Cubic Cr4Pd2B from first principles

The starting structure is that of Nb4Zn2C (Fd-3m), with Nb replaced by Cr, Zn replaced by Pd, and C replaced by B.

Method
VASP relaxed the atoms and the lattice in PBE, with PBE PAW potentials (B, Cr_pv, Pd), a 520 eV cutoff, Gaussian smearing of 0.1 eV and 4×4×4 k-points along the computed cell's own vectors. The spins are collinear and spin–orbit coupling is left out, so no moment has an orbital part. An atom's moment is the part within a sphere round it, so the atoms' moments needn't add up to the cell's. In a test, such moments on V to Ni lay typically 0.2 to 0.4 μB from measured ordered moments.

Computing times, on virtual CPUs of a shared server
Method | k-points | Work | Runs | Total CPU time
PBE (VASP) | 4×4×4 | 1 cell of 28 atoms, relaxed | 4 | 4.3 h
A total includes any relaxation, mostly from another method's geometry, and further runs for band edges, spin states, other properties or references, whose cells and meshes can differ.

A machine-learned potential finds that the relaxed structure, once disturbed, distorts and gains about 92 meV per atom or more. The PBE formation energy is against the pure elements, each relaxed by the same method, and has no fitted corrections. In a test on known compounds, such values lay typically 0.05 eV per atom from measured enthalpies, and over 0.18 in one case of ten.

Structure
The crystal is cubic, Fd-3m (No. 227, origin choice 1), with a = 11.256 Å. These and the sites are of the conventional cell, and the computed one has 28 atoms.

Element | Site | Position | Spin moment in PBE (μB)
B | 16c | 0.1250, 0.1250, 0.1250 | −0.12
Cr | 48f | 0, 0, 0.1862 | 1.51
Cr | 16d | 0.1250, 0.1250, 0.6250 | −2.35
Pd | 32e | 0.0898, 0.0898, 0.4102 | 0.06

Results
Net spin moment of the 28-atom cell: PBE gives 9.19 μB
Formation energy: PBE gives 0.203 eV/atom
Volume: PBE gives 12.73 Å³ per atom

In PBE the state given has antiparallel spins that don't cancel, and no gap or one of under 0.1 eV. Its spins started with sizes of 3 μB on Cr. The crystal was relaxed from a start with parallel spins. No other order was tried, so the true one is left open. The relaxation kept the symmetry of the atoms and their starting spins. Any distortions of under 0.02 Å were then averaged out.

As the formation energy is positive, the crystal is unstable against its elements in this method.